Relaxed structures: Cd2Hg2SSe3

In Cd2Hg2SSe3, every Cd atom was replaced by Mg or Zn. Each began in the structure of Cd2Hg2SSe3, and the atoms and the lattice relaxed within its symmetry.

Cd2Hg2SSe3 (R3m), relaxed in PBEsol (Quantum ESPRESSO):
{"group": "R3m", "cell": {"a": 4.281, "c": 41.887}, "sites": [["Cd", "3a", 0, 0, 0.497], ["Cd", "3a", 0, 0, 0.7527], ["Hg", "3a", 0, 0, 0.0012], ["Hg", "3a", 0, 0, 0.249], ["S", "3a", 0, 0, 0.8131], ["Se", "3a", 0, 0, 0.0646], ["Se", "3a", 0, 0, 0.3122], ["Se", "3a", 0, 0, 0.5602]]}

Cd2Hg2SSe3 (R3m), relaxed in BEEF-vdW (VASP):
{"group": "R3m", "cell": {"a": 4.404, "c": 43.172}, "sites": [["Cd", "3a", 0, 0, 0.2472], ["Cd", "3a", 0, 0, 0.5032], ["Hg", "3a", 0, 0, 0.7511], ["Hg", "3a", 0, 0, 0.9984], ["S", "3a", 0, 0, 0.187], ["Se", "3a", 0, 0, 0.4403], ["Se", "3a", 0, 0, 0.6878], ["Se", "3a", 0, 0, 0.935]]}

Mg2Hg2SSe3 (R3m), relaxed in PBEsol (Quantum ESPRESSO):
{"group": "R3m", "cell": {"a": 4.233, "c": 41.138}, "sites": [["Hg", "3a", 0, 0, 0.7519], ["Hg", "3a", 0, 0, 0.9972], ["Mg", "3a", 0, 0, 0.2467], ["Mg", "3a", 0, 0, 0.5047], ["S", "3a", 0, 0, 0.1871], ["Se", "3a", 0, 0, 0.442], ["Se", "3a", 0, 0, 0.6877], ["Se", "3a", 0, 0, 0.9327]]}

Mg2Hg2SSe3 (R3m), relaxed in BEEF-vdW (VASP):
{"group": "R3m", "cell": {"a": 4.308, "c": 42.349}, "sites": [["Hg", "3a", 0, 0, 0.7521], ["Hg", "3a", 0, 0, 0.9961], ["Mg", "3a", 0, 0, 0.246], ["Mg", "3a", 0, 0, 0.5052], ["S", "3a", 0, 0, 0.1876], ["Se", "3a", 0, 0, 0.4437], ["Se", "3a", 0, 0, 0.6879], ["Se", "3a", 0, 0, 0.9315]]}

Zn2Hg2SSe3 (R3m), relaxed in PBEsol (Quantum ESPRESSO):
{"group": "R3m", "cell": {"a": 4.087, "c": 40.845}, "sites": [["Hg", "3a", 0, 0, 0.0059], ["Hg", "3a", 0, 0, 0.2477], ["S", "3a", 0, 0, 0.8121], ["Se", "3a", 0, 0, 0.0699], ["Se", "3a", 0, 0, 0.3113], ["Se", "3a", 0, 0, 0.5536], ["Zn", "3a", 0, 0, 0.4941], ["Zn", "3a", 0, 0, 0.7554]]}

Zn2Hg2SSe3 (R3m), relaxed in BEEF-vdW (VASP):
{"group": "R3m", "cell": {"a": 4.202, "c": 42.09}, "sites": [["Hg", "3a", 0, 0, 0.7525], ["Hg", "3a", 0, 0, 0.994], ["S", "3a", 0, 0, 0.1881], ["Se", "3a", 0, 0, 0.4467], ["Se", "3a", 0, 0, 0.6887], ["Se", "3a", 0, 0, 0.9299], ["Zn", "3a", 0, 0, 0.2444], ["Zn", "3a", 0, 0, 0.5057]]}

Zn2Hg2SSe3 (R3m), held on the lattice of Cd2Hg2SSe3, relaxed in r2SCAN (VASP):
{"group": "R3m", "cell": {"a": 4.316, "c": 42.26}, "sites": [["Hg", "3a", 0, 0, 0.7529], ["Hg", "3a", 0, 0, 0.9953], ["S", "3a", 0, 0, 0.1882], ["Se", "3a", 0, 0, 0.4455], ["Se", "3a", 0, 0, 0.6883], ["Se", "3a", 0, 0, 0.9304], ["Zn", "3a", 0, 0, 0.2445], ["Zn", "3a", 0, 0, 0.5048]]}

Zn2Hg2SSe3 (R3m), held on the lattice of Cd2Hg2SSe3, relaxed in PBEsol (Quantum ESPRESSO):
{"group": "R3m", "cell": {"a": 4.281, "c": 41.887}, "sites": [["Hg", "3a", 0, 0, 0.7529], ["Hg", "3a", 0, 0, 0.9954], ["S", "3a", 0, 0, 0.188], ["Se", "3a", 0, 0, 0.4452], ["Se", "3a", 0, 0, 0.6883], ["Se", "3a", 0, 0, 0.9306], ["Zn", "3a", 0, 0, 0.2447], ["Zn", "3a", 0, 0, 0.5049]]}

Zn2Hg2SSe3 (R3m), held on the lattice of Cd2Hg2SSe3, relaxed in BEEF-vdW (VASP):
{"group": "R3m", "cell": {"a": 4.404, "c": 43.171}, "sites": [["Hg", "3a", 0, 0, 0.7531], ["Hg", "3a", 0, 0, 0.995], ["S", "3a", 0, 0, 0.1883], ["Se", "3a", 0, 0, 0.4459], ["Se", "3a", 0, 0, 0.6884], ["Se", "3a", 0, 0, 0.9301], ["Zn", "3a", 0, 0, 0.2442], ["Zn", "3a", 0, 0, 0.5049]]}
